Computed properties of TlRbBi2S4 (C2)

This crystal was built from CsRbBi2S4 (C2) by replacing Cs by Tl.

The geometry is from HSE06 (our DFT code, 420 eV cutoff) under symmetry constraints. Values from r2SCAN (our DFT code) and the machine-learned potential PET-OMAD-S follow a separate relaxation.

Computing times, on virtual CPUs of a shared AMD EPYC server
Method | k-points | One run
HSE06 (our DFT code) | 3×3×3 | 96 s on 1 CPU
r2SCAN (our DFT code) | 5×5×5 | 93 s on 1 CPU
r2SCAN+rVV10 (VASP) | 5×5×5 | not given
TASK (VASP) | 5×5×5 | not given
DSH (our DFT code) | 3×3×3 | 1.8 min on 1 CPU
PET-OMAD-S | n/a | under 1 s on 1 CPU
One run is the wall time to compute the 8-atom cell from scratch, at fixed geometry with those k-points, plus any analysis of its bands, orbitals and charges, which differs between methods. One run of DSH (our DFT code) leaves out the run for its permittivity. Semilocal runs correct the energies, forces and stresses of HSE06 (our DFT code) for a coarse k-mesh, and a single run's time leaves them out.

Spin-orbit coupling is left out of the properties listed below, though the crystal holds Bi and Tl. The formation energy's elemental references include the S8 molecule. The HSE06 k-mesh is coarse, which can put its gap about 0.05 eV off.

The crystal is monoclinic (C2). Its primitive cell in extended XYZ format, in Å:
8
Lattice="4.5236 -4.7096 -0.0636 4.5236 4.7096 -0.0636 -3.713 0 6.1578" pbc="T T T"
S 4.618 0.507 2.787
S 0.716 0.507 3.243
S 2.77 2.165 5.855
S 2.565 2.165 0.176
Rb 2.667 -2.147 3.015
Tl 4.524 -4.604 -0.064
Bi 4.524 0.571 -0.064
Bi 2.667 2.11 3.015

Band gap (eV): HSE06 gives 1.74, r2SCAN gives 1.21
Formation energy (eV/atom): HSE06 gives −0.582, r2SCAN gives −0.666, PET-OMAD-S gives −0.542
Volume per atom (Å³): HSE06 gives 32.52, r2SCAN gives 31.54, PET-OMAD-S gives 29.68
Harmonic-mean electron mass (m_e): r2SCAN gives 0.415
Harmonic-mean hole mass (m_e): r2SCAN gives 0.58
Highest TO phonon at Γ (cm⁻¹): HSE06 gives 304, r2SCAN gives 290, PET-OMAD-S gives 269

In HSE06 the gap is direct. TASK in the program VASP disagrees on the band gap, giving 2.35 eV. PBEsol in our DFT code disagrees on the band gap, giving 0.64 eV.

At 0 K, HSE06 finds no imaginary vibration at the zone centre, though PET-OMAD-S finds almost no stiffness against one strain.